Relaxed structures: In2GaP3

Biaxial strain was applied to In2GaP3 in the (0001) plane. Positive strain is tensile. Indices refer to the conventional cell of the ordered crystal (P3m1). On the cubic axes of the simpler crystal in which Ga and In aren't told apart, (0001) is of the type {111}. The atoms and the rest of the lattice relaxed, so that the only stress is the imposed one.

In2GaP3 (P3m1), relaxed in r2SCAN (VASP):
{"group": "P3m1", "cell": {"a": 4.068, "c": 10.0}, "sites": [["Ga", "1a", 0, 0, 0.6657], ["In", "1b", "1/3", "2/3", 0.993], ["In", "1c", "2/3", "1/3", 0.3391], ["P", "1a", 0, 0, 0.4301], ["P", "1b", "1/3", "2/3", 0.7372], ["P", "1c", "2/3", "1/3", 0.0848]]}

In2GaP3 (P3m1), relaxed in PBEsol+D3(BJ) (GPAW):
{"group": "P3m1", "cell": {"a": 4.022, "c": 9.882}, "sites": [["Ga", "1a", 0, 0, 0.6668], ["In", "1b", "1/3", "2/3", 0.9932], ["In", "1c", "2/3", "1/3", 0.3384], ["P", "1a", 0, 0, 0.4288], ["P", "1b", "1/3", "2/3", 0.7382], ["P", "1c", "2/3", "1/3", 0.0847]]}

In2GaP3 (P3m1), relaxed in vdW-DF2 (VASP):
{"group": "P3m1", "cell": {"a": 4.212, "c": 10.335}, "sites": [["Ga", "1a", 0, 0, 0.6653], ["In", "1b", "1/3", "2/3", 0.9937], ["In", "1c", "2/3", "1/3", 0.3392], ["P", "1a", 0, 0, 0.4293], ["P", "1b", "1/3", "2/3", 0.7379], ["P", "1c", "2/3", "1/3", 0.0846]]}

In2GaP3 (P3m1), -0.75% biaxial strain in the (0001) plane, relaxed in r2SCAN (VASP):
{"group": "P3m1", "cell": {"a": 4.037, "c": 10.04}, "sites": [["Ga", "1a", 0, 0, 0.6654], ["In", "1b", "1/3", "2/3", 0.9922], ["In", "1c", "2/3", "1/3", 0.3385], ["P", "1a", 0, 0, 0.4309], ["P", "1b", "1/3", "2/3", 0.7376], ["P", "1c", "2/3", "1/3", 0.0854]]}

In2GaP3 (P3m1), -0.75% biaxial strain in the (0001) plane, relaxed in PBEsol (VASP):
{"group": "P3m1", "cell": {"a": 4.022, "c": 10.0}, "sites": [["Ga", "1a", 0, 0, 0.6659], ["In", "1b", "1/3", "2/3", 0.992], ["In", "1c", "2/3", "1/3", 0.3383], ["P", "1a", 0, 0, 0.4309], ["P", "1b", "1/3", "2/3", 0.7375], ["P", "1c", "2/3", "1/3", 0.0854]]}

In2GaP3 (P3m1), -0.75% biaxial strain in the (0001) plane, relaxed in PBEsol+D3(BJ) (GPAW):
{"group": "P3m1", "cell": {"a": 3.992, "c": 9.927}, "sites": [["Ga", "1a", 0, 0, 0.6664], ["In", "1b", "1/3", "2/3", 0.9923], ["In", "1c", "2/3", "1/3", 0.3376], ["P", "1a", 0, 0, 0.4296], ["P", "1b", "1/3", "2/3", 0.7387], ["P", "1c", "2/3", "1/3", 0.0854]]}

In2GaP3 (P3m1), -0.75% biaxial strain in the (0001) plane, relaxed in vdW-DF2 (VASP):
{"group": "P3m1", "cell": {"a": 4.18, "c": 10.37}, "sites": [["Ga", "1a", 0, 0, 0.6651], ["In", "1b", "1/3", "2/3", 0.993], ["In", "1c", "2/3", "1/3", 0.3387], ["P", "1a", 0, 0, 0.43], ["P", "1b", "1/3", "2/3", 0.7382], ["P", "1c", "2/3", "1/3", 0.0851]]}

In2GaP3 (P3m1), -1.5% biaxial strain in the (0001) plane, relaxed in r2SCAN (VASP):
{"group": "P3m1", "cell": {"a": 4.007, "c": 10.08}, "sites": [["Ga", "1a", 0, 0, 0.6651], ["In", "1b", "1/3", "2/3", 0.9913], ["In", "1c", "2/3", "1/3", 0.3378], ["P", "1a", 0, 0, 0.4317], ["P", "1b", "1/3", "2/3", 0.738], ["P", "1c", "2/3", "1/3", 0.0861]]}

In2GaP3 (P3m1), -1.5% biaxial strain in the (0001) plane, relaxed in PBEsol (VASP):
{"group": "P3m1", "cell": {"a": 3.992, "c": 10.044}, "sites": [["Ga", "1a", 0, 0, 0.6655], ["In", "1b", "1/3", "2/3", 0.9911], ["In", "1c", "2/3", "1/3", 0.3376], ["P", "1a", 0, 0, 0.4318], ["P", "1b", "1/3", "2/3", 0.738], ["P", "1c", "2/3", "1/3", 0.0861]]}

In2GaP3 (P3m1), -1.5% biaxial strain in the (0001) plane, relaxed in PBEsol+D3(BJ) (GPAW):
{"group": "P3m1", "cell": {"a": 3.962, "c": 9.974}, "sites": [["Ga", "1a", 0, 0, 0.6659], ["In", "1b", "1/3", "2/3", 0.9914], ["In", "1c", "2/3", "1/3", 0.3368], ["P", "1a", 0, 0, 0.4305], ["P", "1b", "1/3", "2/3", 0.7393], ["P", "1c", "2/3", "1/3", 0.0861]]}

In2GaP3 (P3m1), -1.5% biaxial strain in the (0001) plane, relaxed in vdW-DF2 (VASP):
{"group": "P3m1", "cell": {"a": 4.149, "c": 10.405}, "sites": [["Ga", "1a", 0, 0, 0.6648], ["In", "1b", "1/3", "2/3", 0.9923], ["In", "1c", "2/3", "1/3", 0.3381], ["P", "1a", 0, 0, 0.4307], ["P", "1b", "1/3", "2/3", 0.7384], ["P", "1c", "2/3", "1/3", 0.0856]]}

In2GaP3 (P3m1), -2.25% biaxial strain in the (0001) plane, relaxed in r2SCAN (VASP):
{"group": "P3m1", "cell": {"a": 3.976, "c": 10.121}, "sites": [["Ga", "1a", 0, 0, 0.6649], ["In", "1b", "1/3", "2/3", 0.9904], ["In", "1c", "2/3", "1/3", 0.3371], ["P", "1a", 0, 0, 0.4326], ["P", "1b", "1/3", "2/3", 0.7384], ["P", "1c", "2/3", "1/3", 0.0867]]}

In2GaP3 (P3m1), -2.25% biaxial strain in the (0001) plane, relaxed in PBEsol (VASP):
{"group": "P3m1", "cell": {"a": 3.962, "c": 10.088}, "sites": [["Ga", "1a", 0, 0, 0.6652], ["In", "1b", "1/3", "2/3", 0.9902], ["In", "1c", "2/3", "1/3", 0.3368], ["P", "1a", 0, 0, 0.4327], ["P", "1b", "1/3", "2/3", 0.7384], ["P", "1c", "2/3", "1/3", 0.0868]]}

In2GaP3 (P3m1), -2.25% biaxial strain in the (0001) plane, relaxed in PBEsol+D3(BJ) (GPAW):
{"group": "P3m1", "cell": {"a": 3.931, "c": 10.022}, "sites": [["Ga", "1a", 0, 0, 0.6654], ["In", "1b", "1/3", "2/3", 0.9904], ["In", "1c", "2/3", "1/3", 0.336], ["P", "1a", 0, 0, 0.4314], ["P", "1b", "1/3", "2/3", 0.7399], ["P", "1c", "2/3", "1/3", 0.0869]]}

In2GaP3 (P3m1), -2.25% biaxial strain in the (0001) plane, relaxed in vdW-DF2 (VASP):
{"group": "P3m1", "cell": {"a": 4.117, "c": 10.442}, "sites": [["Ga", "1a", 0, 0, 0.6646], ["In", "1b", "1/3", "2/3", 0.9915], ["In", "1c", "2/3", "1/3", 0.3376], ["P", "1a", 0, 0, 0.4314], ["P", "1b", "1/3", "2/3", 0.7387], ["P", "1c", "2/3", "1/3", 0.0862]]}

In2GaP3 (P3m1), -2.25% biaxial strain in the (0001) plane, other dimensions held, relaxed in r2SCAN (VASP):
{"group": "P3m1", "cell": {"a": 3.976, "c": 9.999}, "sites": [["Ga", "1a", 0, 0, 0.6655], ["In", "1b", "1/3", "2/3", 0.9909], ["In", "1c", "2/3", "1/3", 0.3376], ["P", "1a", 0, 0, 0.432], ["P", "1b", "1/3", "2/3", 0.7378], ["P", "1c", "2/3", "1/3", 0.0862]]}

In2GaP3 (P3m1), -2.25% biaxial strain in the (0001) plane, other dimensions held, relaxed in PBEsol (VASP):
{"group": "P3m1", "cell": {"a": 3.962, "c": 9.958}, "sites": [["Ga", "1a", 0, 0, 0.6659], ["In", "1b", "1/3", "2/3", 0.9907], ["In", "1c", "2/3", "1/3", 0.3374], ["P", "1a", 0, 0, 0.4321], ["P", "1b", "1/3", "2/3", 0.7377], ["P", "1c", "2/3", "1/3", 0.0861]]}

In2GaP3 (P3m1), -2.25% biaxial strain in the (0001) plane, other dimensions held, relaxed in PBEsol+D3(BJ) (GPAW):
{"group": "P3m1", "cell": {"a": 3.931, "c": 9.881}, "sites": [["Ga", "1a", 0, 0, 0.6663], ["In", "1b", "1/3", "2/3", 0.9911], ["In", "1c", "2/3", "1/3", 0.3367], ["P", "1a", 0, 0, 0.4307], ["P", "1b", "1/3", "2/3", 0.739], ["P", "1c", "2/3", "1/3", 0.0861]]}

In2GaP3 (P3m1), -2.25% biaxial strain in the (0001) plane, other dimensions held, relaxed in vdW-DF2 (VASP):
{"group": "P3m1", "cell": {"a": 4.117, "c": 10.335}, "sites": [["Ga", "1a", 0, 0, 0.6649], ["In", "1b", "1/3", "2/3", 0.992], ["In", "1c", "2/3", "1/3", 0.338], ["P", "1a", 0, 0, 0.431], ["P", "1b", "1/3", "2/3", 0.7383], ["P", "1c", "2/3", "1/3", 0.0858]]}
